Relaxed structures: Ta2WMo2

One point defect at a time was put into Ta2WMo2: Mo vacancy (8-fold site); Ta vacancy (next to 4 Mo and 4 Ta); Ta-on-W antisite. The perfect cell has 35 atoms. Its lattice was held, and the atoms relaxed.

Ta2WMo2 (Fmm2), relaxed in r2SCAN:
{"group": "Fmm2", "cell": {"a": 3.202, "b": 4.599, "c": 22.417}, "sites": [["Mo", "4a", 0, 0, 0.1998], ["Mo", "4a", 0, 0, 0.9985], ["Ta", "4a", 0, 0, 0.5995], ["Ta", "4a", 0, 0, 0.8002], ["W", "4a", 0, 0, 0.402]]}

Ta2WMo2 (Fmm2), relaxed in PBEsol:
{"group": "Fmm2", "cell": {"a": 3.185, "b": 4.562, "c": 22.31}, "sites": [["Mo", "4a", 0, 0, 0.0014], ["Mo", "4a", 0, 0, 0.8002], ["Ta", "4a", 0, 0, 0.1998], ["Ta", "4a", 0, 0, 0.4006], ["W", "4a", 0, 0, 0.598]]}

A neutral Mo vacancy (8-fold site) in Ta2WMo2 (Fmm2), 35-atom cell, relaxed in r2SCAN:
34
Lattice="-1.6009 6.8986 0 6.4038 4.5991 0 -3.2019 -2.2995 -11.2083" pbc="T T T"
Mo -1.605 0.007 -11.177
Mo -3.202 2.299 -11.176
Mo 0 2.3 -11.2
Mo 3.202 2.3 -11.176
Mo -1.599 4.593 -11.179
Mo 1.605 4.592 -11.177
Mo -0.002 6.905 -11.179
W 0.001 0.001 -9.01
W -1.597 2.295 -9.008
W 1.597 2.304 -9.008
W -3.205 4.605 -9.008
W -0.001 4.599 -9.01
W 3.202 4.599 -8.986
W 1.604 6.892 -9.008
Ta -1.64 -0.003 -6.667
Ta 0 2.3 -6.717
Ta -1.592 4.601 -6.72
Ta 1.64 4.602 -6.667
Ta -0.009 6.897 -6.72
Ta 3.206 6.921 -6.72
Ta 1.597 9.176 -6.72
Mo 0 0.001 -4.478
Mo -1.601 2.268 -4.478
Mo 1.601 2.331 -4.478
Mo 0 4.598 -4.478
Mo 1.607 6.881 -4.478
Mo 3.195 9.216 -4.478
Ta 1.64 4.602 -2.296
Ta 4.764 4.596 -2.296
Ta 0 2.3 -2.243
Ta -1.593 4.601 -2.241
Ta -0.008 6.897 -2.241
Ta 3.206 6.92 -2.239
Ta 1.597 9.177 -2.239

A neutral Mo vacancy (8-fold site) in Ta2WMo2 (Fmm2), 35-atom cell, relaxed in PBEsol:
34
Lattice="-1.5923 6.8425 0 6.3694 4.5617 0 -3.1847 -2.2808 -11.1548" pbc="T T T"
Mo -1.596 0.006 -11.127
Mo -3.184 2.28 -11.127
Mo 0 2.281 -11.15
Mo 3.184 2.282 -11.127
Mo -1.591 4.557 -11.129
Mo 1.596 4.556 -11.127
Mo -0.002 6.847 -11.129
W 0 0.001 -8.965
W -1.589 2.277 -8.964
W 1.589 2.285 -8.964
W -3.187 4.567 -8.964
W 0 4.561 -8.965
W 1.595 6.837 -8.964
W 3.185 4.562 -8.943
Ta 0 2.281 -6.686
Ta -1.585 4.564 -6.688
Ta -0.007 6.841 -6.688
Ta 3.186 6.862 -6.687
Ta 1.591 9.104 -6.687
Ta -1.627 -0.001 -6.637
Ta 1.627 4.563 -6.637
Mo 0.003 0.003 -4.456
Mo -1.596 2.256 -4.456
Mo 1.596 2.306 -4.456
Mo -0.003 4.559 -4.456
Mo 1.596 6.829 -4.456
Mo 3.181 9.137 -4.456
Ta 1.627 4.563 -2.281
Ta 4.742 4.56 -2.281
Ta 0 2.281 -2.229
Ta -1.586 4.564 -2.228
Ta -0.006 6.84 -2.228
Ta 3.187 6.861 -2.228
Ta 1.59 9.105 -2.228

A neutral Ta vacancy (next to 4 Mo and 4 Ta) in Ta2WMo2 (Fmm2), 35-atom cell, relaxed in r2SCAN:
34
Lattice="-1.6009 6.8986 0 6.4038 4.5991 0 -3.2019 -2.2995 -11.2083" pbc="T T T"
Mo -1.601 0 -11.19
Mo -3.215 2.292 -11.197
Mo -1.588 4.606 -11.197
Mo 1.602 4.603 -11.163
Mo -0.001 6.895 -11.163
W -0.006 0 -9.012
W -1.593 2.302 -9.029
W 1.601 2.3 -9.034
W -3.209 4.597 -9.029
W 0 4.598 -9.011
W 3.208 4.599 -9.012
W 1.601 6.9 -9.011
Ta -1.601 0 -6.71
Ta 0.003 2.293 -6.728
Ta 3.198 2.307 -6.728
Ta -1.606 4.605 -6.728
Ta 1.598 4.601 -6.726
Ta 0.003 6.897 -6.726
Ta 3.207 6.893 -6.728
Mo -1.598 2.304 -4.483
Mo 1.601 2.3 -4.462
Mo -0.006 4.592 -4.46
Mo 1.607 6.906 -4.46
Mo 3.199 9.193 -4.483
Mo -0.044 0.001 -4.432
Mo 3.246 4.598 -4.432
Ta -0.046 2.221 -2.234
Ta 3.247 2.378 -2.234
Ta 1.554 4.59 -2.228
Ta -1.654 4.654 -2.228
Ta 3.255 6.844 -2.228
Ta 0.046 6.908 -2.228
Mo 3.226 4.601 -0.009
Mo 6.38 4.597 -0.009

A neutral Ta vacancy (next to 4 Mo and 4 Ta) in Ta2WMo2 (Fmm2), 35-atom cell, relaxed in PBEsol:
34
Lattice="-1.5923 6.8425 0 6.3694 4.5617 0 -3.1847 -2.2808 -11.1548" pbc="T T T"
Mo -1.592 0 -11.139
Mo -3.2 2.275 -11.145
Mo -1.577 4.568 -11.145
Mo 1.595 4.565 -11.116
Mo -0.002 6.84 -11.116
W -0.005 -0.001 -8.968
W -1.585 2.283 -8.984
W 1.592 2.281 -8.99
W -3.192 4.56 -8.984
W 0 4.561 -8.968
W 3.19 4.562 -8.968
W 1.592 6.844 -8.968
Ta -1.592 0 -6.678
Ta 0.003 2.274 -6.696
Ta 3.182 2.287 -6.696
Ta -1.598 4.566 -6.694
Ta 1.591 4.564 -6.692
Ta 0.002 6.84 -6.692
Ta 3.19 6.838 -6.694
Mo -1.589 2.285 -4.46
Mo 3.181 9.119 -4.46
Mo -0.039 0 -4.412
Mo 1.592 2.281 -4.439
Mo -0.007 4.555 -4.438
Mo 3.224 4.562 -4.412
Mo 1.6 6.849 -4.438
Ta -0.044 2.209 -2.221
Ta 3.228 2.353 -2.221
Ta -1.644 4.617 -2.217
Ta 1.552 4.551 -2.217
Ta 3.237 6.787 -2.217
Ta 0.04 6.853 -2.217
Mo 3.208 4.565 -0.011
Mo 6.346 4.559 -0.011

A neutral Ta-on-W antisite in Ta2WMo2 (Fmm2), 35-atom cell, relaxed in r2SCAN (doubtful: the result may have an error that comes from the set-up or the analysis):
35
Lattice="-1.6009 6.8986 0 6.4038 4.5991 0 -3.2019 -2.2995 -11.2083" pbc="T T T"
Mo -1.587 0.002 -11.192
Mo -3.202 2.298 -11.181
Mo 0 2.3 -11.177
Mo 3.202 2.302 -11.181
Mo -1.604 4.601 -11.179
Mo 1.587 4.597 -11.192
Mo 0.003 6.896 -11.179
W -0.003 0 -9.011
W -1.592 2.32 -9.014
W 1.592 2.279 -9.014
W -3.189 4.583 -9.014
W 0.003 4.599 -9.011
Ta 3.202 4.599 -9.021
W 1.588 6.915 -9.014
Ta -1.586 0.001 -6.704
Ta 0 2.3 -6.722
Ta 3.204 2.303 -6.728
Ta -1.603 4.599 -6.723
Ta 1.586 4.598 -6.704
Ta 0.002 6.899 -6.723
Ta 3.2 6.895 -6.728
Mo -1.601 2.3 -4.475
Mo 1.601 2.299 -4.475
Mo -0.001 4.599 -4.477
Mo 3.202 4.599 -4.473
Mo -1.6 6.898 -4.477
Mo 1.602 6.904 -4.477
Mo 3.201 9.193 -4.477
Ta 0 2.3 -2.236
Ta 3.2 2.299 -2.229
Ta -1.602 4.601 -2.234
Ta 1.602 4.602 -2.236
Ta 4.802 4.596 -2.236
Ta 0.001 6.896 -2.234
Ta 3.204 6.899 -2.229

A neutral Ta-on-W antisite in Ta2WMo2 (Fmm2), 35-atom cell, relaxed in PBEsol (doubtful: the result may have an error that comes from the set-up or the analysis):
35
Lattice="-1.5923 6.8425 0 6.3694 4.5617 0 -3.1847 -2.2808 -11.1548" pbc="T T T"
Mo -1.58 0.002 -11.139
Mo -3.185 2.28 -11.131
Mo 0 2.281 -11.127
Mo 3.185 2.282 -11.131
Mo -1.595 4.564 -11.129
Mo 1.58 4.56 -11.139
Mo 0.003 6.84 -11.129
W -0.002 0 -8.968
W -1.584 2.299 -8.969
W 1.584 2.262 -8.969
W -3.173 4.547 -8.969
W 0.002 4.562 -8.968
Ta 3.185 4.562 -8.976
W 1.581 6.857 -8.969
Ta -1.579 0.002 -6.675
Ta 0 2.281 -6.691
Ta 3.186 2.283 -6.695
Ta -1.595 4.562 -6.691
Ta 1.579 4.56 -6.675
Ta 0.002 6.842 -6.691
Ta 3.183 6.84 -6.695
Mo 0.001 0 -4.455
Mo -1.592 2.282 -4.453
Mo 1.592 2.28 -4.453
Mo -0.001 4.562 -4.455
Mo 3.185 4.562 -4.451
Mo 1.593 6.847 -4.454
Mo 3.184 9.119 -4.454
Ta 0 2.281 -2.223
Ta 3.183 2.28 -2.218
Ta -1.593 4.564 -2.222
Ta 1.593 4.564 -2.223
Ta 4.776 4.559 -2.223
Ta 0.001 6.841 -2.222
Ta 3.186 6.843 -2.218
